Relaxed structures: Hf2Ti2CN3

One point defect at a time was put into Hf2Ti2CN3: Hf-on-Ti antisite (next to 6 N); Ti vacancy (next to 3 C and 3 N); N interstitial. The perfect cell has 32 atoms. Its lattice was held, and the atoms relaxed.

Hf2Ti2CN3 (R3m), relaxed in r2SCAN (VASP):
{"group": "R3m", "cell": {"a": 3.13, "c": 30.421}, "sites": [["C", "3a", 0, 0, 0.5039], ["Hf", "3a", 0, 0, 0.128], ["Hf", "3a", 0, 0, 0.3717], ["N", "3a", 0, 0, 0.2514], ["N", "3a", 0, 0, 0.7485], ["N", "3a", 0, 0, 0.9967], ["Ti", "3a", 0, 0, 0.6226], ["Ti", "3a", 0, 0, 0.8773]]}

Hf2Ti2CN3 (R3m), relaxed in PBEsol (VASP):
{"group": "R3m", "cell": {"a": 3.11, "c": 30.222}, "sites": [["C", "3a", 0, 0, 0.5044], ["Hf", "3a", 0, 0, 0.1279], ["Hf", "3a", 0, 0, 0.3716], ["N", "3a", 0, 0, 0.2512], ["N", "3a", 0, 0, 0.7487], ["N", "3a", 0, 0, 0.9961], ["Ti", "3a", 0, 0, 0.6226], ["Ti", "3a", 0, 0, 0.8776]]}

A neutral Hf-on-Ti antisite (next to 6 N) in Hf2Ti2CN3 (R3m), 32-atom cell, relaxed in r2SCAN (VASP):
{"group": "R3m", "cell": {"a": 6.261, "c": 30.421}, "sites": [["C", "3a", 0, 0, 0.4962], ["C", "9b", 0.0007, 0.5004, 0.4963], ["Hf", "3a", 0, 0, 0.3781], ["Hf", "3a", 0, 0, 0.628], ["Hf", "3a", 0, 0, 0.8723], ["Hf", "9b", 0.0001, 0.5001, 0.872], ["Hf", "9b", 0.0019, 0.501, 0.6274], ["N", "3a", 0, 0, 0.003], ["N", "3a", 0, 0, 0.2512], ["N", "3a", 0, 0, 0.7489], ["N", "9b", 0.0051, 0.5025, 0.7494], ["N", "9b", 0.1668, 0.3335, 0.5846], ["N", "9b", 0.1672, 0.3345, 0.3359], ["Ti", "3a", 0, 0, 0.1225], ["Ti", "9b", 0.0014, 0.5007, 0.3771], ["Ti", "9b", 0.1691, 0.3382, 0.4572]]}

A neutral Hf-on-Ti antisite (next to 6 N) in Hf2Ti2CN3 (R3m), 32-atom cell, relaxed in PBEsol (VASP):
{"group": "R3m", "cell": {"a": 6.219, "c": 30.222}, "sites": [["C", "3a", 0, 0, 0.4957], ["C", "9b", 0.0007, 0.5004, 0.4959], ["Hf", "3a", 0, 0, 0.378], ["Hf", "3a", 0, 0, 0.6278], ["Hf", "3a", 0, 0, 0.8724], ["Hf", "9b", 0, 0.5, 0.8721], ["Hf", "9b", 0.0017, 0.5008, 0.6275], ["N", "3a", 0, 0, 0.0036], ["N", "3a", 0, 0, 0.251], ["N", "3a", 0, 0, 0.7491], ["N", "9b", 0.0064, 0.5032, 0.7497], ["N", "9b", 0.1668, 0.3337, 0.5843], ["N", "9b", 0.1681, 0.3361, 0.3364], ["Ti", "3a", 0, 0, 0.1224], ["Ti", "9b", 0.0009, 0.5005, 0.3772], ["Ti", "9b", 0.169, 0.338, 0.4568]]}

A neutral Ti vacancy (next to 3 C and 3 N) in Hf2Ti2CN3 (R3m), 32-atom cell, relaxed in r2SCAN (VASP):
{"group": "R3m", "cell": {"a": 6.261, "c": 30.421}, "sites": [["C", "3a", 0, 0, 0.4957], ["C", "9b", 0.0113, 0.5056, 0.4972], ["Hf", "3a", 0, 0, 0.6279], ["Hf", "3a", 0, 0, 0.8734], ["Hf", "9b", 0.0005, 0.5003, 0.628], ["Hf", "9b", 0.0046, 0.5023, 0.8698], ["N", "3a", 0, 0, 0.0036], ["N", "3a", 0, 0, 0.2513], ["N", "3a", 0, 0, 0.7494], ["N", "9b", 0.0019, 0.501, 0.252], ["N", "9b", 0.1675, 0.335, 0.3361], ["N", "9b", 0.1746, 0.3492, 0.0795], ["Ti", "3a", 0, 0, 0.3767], ["Ti", "9b", 0.1693, 0.3386, 0.4567], ["Ti", "9b", 0.1736, 0.3472, 0.7138]]}

A neutral Ti vacancy (next to 3 C and 3 N) in Hf2Ti2CN3 (R3m), 32-atom cell, relaxed in PBEsol (VASP):
{"group": "R3m", "cell": {"a": 6.219, "c": 30.222}, "sites": [["C", "3a", 0, 0, 0.4953], ["C", "9b", 0.0098, 0.5049, 0.4965], ["Hf", "3a", 0, 0, 0.628], ["Hf", "3a", 0, 0, 0.8734], ["Hf", "9b", 0.0004, 0.5002, 0.6281], ["Hf", "9b", 0.004, 0.502, 0.8702], ["N", "3a", 0, 0, 0.0043], ["N", "3a", 0, 0, 0.2511], ["N", "3a", 0, 0, 0.7495], ["N", "9b", 0.0016, 0.5008, 0.2517], ["N", "9b", 0.1676, 0.3352, 0.3368], ["N", "9b", 0.1738, 0.3475, 0.0799], ["Ti", "3a", 0, 0, 0.3767], ["Ti", "9b", 0.1689, 0.3379, 0.4564], ["Ti", "9b", 0.173, 0.3459, 0.7136]]}

A neutral N interstitial in Hf2Ti2CN3 (R3m), 32-atom cell, relaxed in r2SCAN (VASP):
{"group": "R3m", "cell": {"a": 6.261, "c": 30.421}, "sites": [["C", "3a", 0, 0, 0.4871], ["C", "9b", 0.0014, 0.5007, 0.4867], ["Hf", "3a", 0, 0, 0.6174], ["Hf", "3a", 0, 0, 0.8641], ["Hf", "9b", 0.0047, 0.5023, 0.8632], ["Hf", "9b", 0.1677, 0.3353, 0.9515], ["N", "3a", 0, 0, 0.2416], ["N", "3a", 0, 0, 0.442], ["N", "3a", 0, 0, 0.7387], ["N", "3a", 0, 0, 0.9917], ["N", "9b", 0.0011, 0.5005, 0.2418], ["N", "9b", 0.0045, 0.5022, 0.9934], ["N", "9b", 0.0338, 0.5169, 0.735], ["Ti", "3a", 0, 0, 0.1114], ["Ti", "3a", 0, 0, 0.3759], ["Ti", "9b", 0.1683, 0.3365, 0.6989], ["Ti", "9b", 0.1797, 0.3594, 0.4471]]}

A neutral N interstitial in Hf2Ti2CN3 (R3m), 32-atom cell, relaxed in PBEsol (VASP):
{"group": "R3m", "cell": {"a": 6.219, "c": 30.222}, "sites": [["C", "3a", 0, 0, 0.4859], ["C", "9b", 0.0017, 0.5009, 0.4864], ["Hf", "3a", 0, 0, 0.6177], ["Hf", "3a", 0, 0, 0.8642], ["Hf", "9b", 0.0039, 0.502, 0.8633], ["Hf", "9b", 0.1676, 0.3351, 0.9515], ["N", "3a", 0, 0, 0.2414], ["N", "3a", 0, 0, 0.4409], ["N", "3a", 0, 0, 0.7385], ["N", "3a", 0, 0, 0.9924], ["N", "9b", 0.001, 0.5005, 0.2417], ["N", "9b", 0.0055, 0.5028, 0.9941], ["N", "9b", 0.0338, 0.5169, 0.7356], ["Ti", "3a", 0, 0, 0.1115], ["Ti", "3a", 0, 0, 0.3752], ["Ti", "9b", 0.1679, 0.3358, 0.6992], ["Ti", "9b", 0.1803, 0.3605, 0.4466]]}
